Relaxed structures: InAl2N3

In InAl2N3, every Al atom was replaced by B, Sc or Ga. Each began in the structure of InAl2N3, and the atoms and the lattice relaxed within its symmetry.

InB2N3 (P3m1), relaxed in PBEsol (VASP):
{"group": "P3m1", "cell": {"a": 2.862, "c": 7.349}, "sites": [["B", "1b", "1/3", "2/3", 0.3688], ["B", "1c", "2/3", "1/3", 0.6495], ["In", "1a", 0, 0, 0.0089], ["N", "1a", 0, 0, 0.3003], ["N", "1b", "1/3", "2/3", 0.5743], ["N", "1c", "2/3", "1/3", 0.8481]]}

InB2N3 (P3m1), relaxed in LDA (Quantum ESPRESSO):
{"group": "P3m1", "cell": {"a": 2.835, "c": 7.295}, "sites": [["B", "1b", "1/3", "2/3", 0.3684], ["B", "1c", "2/3", "1/3", 0.6495], ["In", "1a", 0, 0, 0.0092], ["N", "1a", 0, 0, 0.2999], ["N", "1b", "1/3", "2/3", 0.5743], ["N", "1c", "2/3", "1/3", 0.8486]]}

InGa2N3 (P3m1), held on the lattice of InAl2N3, relaxed in LDA (Quantum ESPRESSO):
{"group": "P3m1", "cell": {"a": 3.202, "c": 7.952}, "sites": [["Ga", "1b", "1/3", "2/3", 0.3436], ["Ga", "1c", "2/3", "1/3", 0.6584], ["In", "1a", 0, 0, 0.0032], ["N", "1a", 0, 0, 0.268], ["N", "1b", "1/3", "2/3", 0.5827], ["N", "1c", "2/3", "1/3", 0.8941]]}
